Crystal record: AlGa3N2Sb2 (Cm)

This crystal was modelled from InGa3N2Sb2 (Cm; itself made from GaN by substitution) by replacing In by Al.

How was it computed?
PBEsol: plane-wave DFT (VASP), gave the structure
MACE-MPA-0: machine-learned potential, relaxed for itself

Computing times, on virtual CPUs of a shared server
Method | k-points | One run
PBEsol (VASP) | 12×7×12 | 3.2 min on 6 CPUs
MACE-MPA-0 | n/a | under 1 s on 1 CPU
One run is the wall time to compute the 8-atom cell from scratch, at fixed geometry with those k-points, plus any analysis of its bands, orbitals and charges, which differs between methods.

An atom moved by 1.3 Å as the cell relaxed, so its bonds may not be those that it was built with. A machine-learned potential finds that this structure, once disturbed, distorts and gains at least 38 meV per atom. The density of states is a broadened average over interpolated bands, and can be 20% or more from the value at the Fermi level itself.

Where are the atoms?
The crystal is monoclinic (Cm). Its primitive cell in fractional coordinates:
a, b, c = 3.09, 9.015, 8.203 Å; α, β, γ = 138.94°, 100.86°, 90°
N 0.7264 0.4206 0.4528
N 0.4894 0.8764 0.9788
Ga 0.0731 0.8951 0.1461
Ga 0.3003 0.6282 0.6006
Ga 0.5382 0.1532 0.0764
Al 0.7705 0.2734 0.5409
Sb 0.8316 0.9689 0.6633
Sb 0.0206 0.5341 0.0411

What is known of its stability?
At 0 K, MACE-MPA-0 finds it unstable against strain.

What does the calculation predict?
Method | Formation energy (eV/atom) | Volume per atom (Å³) | Density of states at E_F (states/eV per atom)
PBEsol | −0.098 | 17.97 | 0.21
MACE-MPA-0 | −0.059 | 19.07 | n/a

It has no band gap in PBEsol.